Relaxed structures: KNaSe

Films of KNaSe were cut with (001) or (100) faces. Each has the bulk's composition, and bare surfaces. The in-plane lattice was held at the bulk's, and all atoms relaxed.

KNaSe (Pnma), relaxed in PBE (VASP):
{"group": "Pnma", "cell": {"a": 8.148, "b": 4.833, "c": 8.797}, "sites": [["K", "4c", 0.0155, 0.75, 0.8174], ["Na", "4c", 0.1448, 0.75, 0.4269], ["Se", "4c", 0.2206, 0.25, 0.6079]]}

The (001) surface of KNaSe (Pnma), 8.8 Å film, relaxed in PBE (VASP):
12
Lattice="8.1478 0 0 0 4.8329 0 0 0 20.6108" pbc="T T F"
K 4.361 1.208 6.516
Se 6.228 3.625 7.396
Na 0.9 3.625 7.495
Na 7.01 1.208 8.745
Se 1.877 1.208 8.81
K 4.068 3.625 9.764
K 8.142 3.625 10.847
Se 5.951 1.208 11.8
Na 2.936 1.208 11.865
Na 4.973 3.625 13.116
Se 2.154 3.625 13.215
K 0.287 1.208 14.095

The (100) surface of KNaSe (Pnma), 8.1 Å film, relaxed in PBE (VASP):
12
Lattice="4.8329 0 0 0 8.7974 0 0 0 20.6683" pbc="T T F"
Na 1.208 4.619 5.529
Se 3.625 4.046 6.633
K 1.208 2.044 7.947
K 3.625 6.697 8.563
Na 3.625 3.753 9.667
Se 3.625 0.834 10.062
Se 1.208 5.232 10.607
Na 1.208 8.152 11.001
K 1.208 2.299 12.106
K 3.625 6.443 12.721
Se 1.208 8.445 14.036
Na 3.625 0.22 15.139
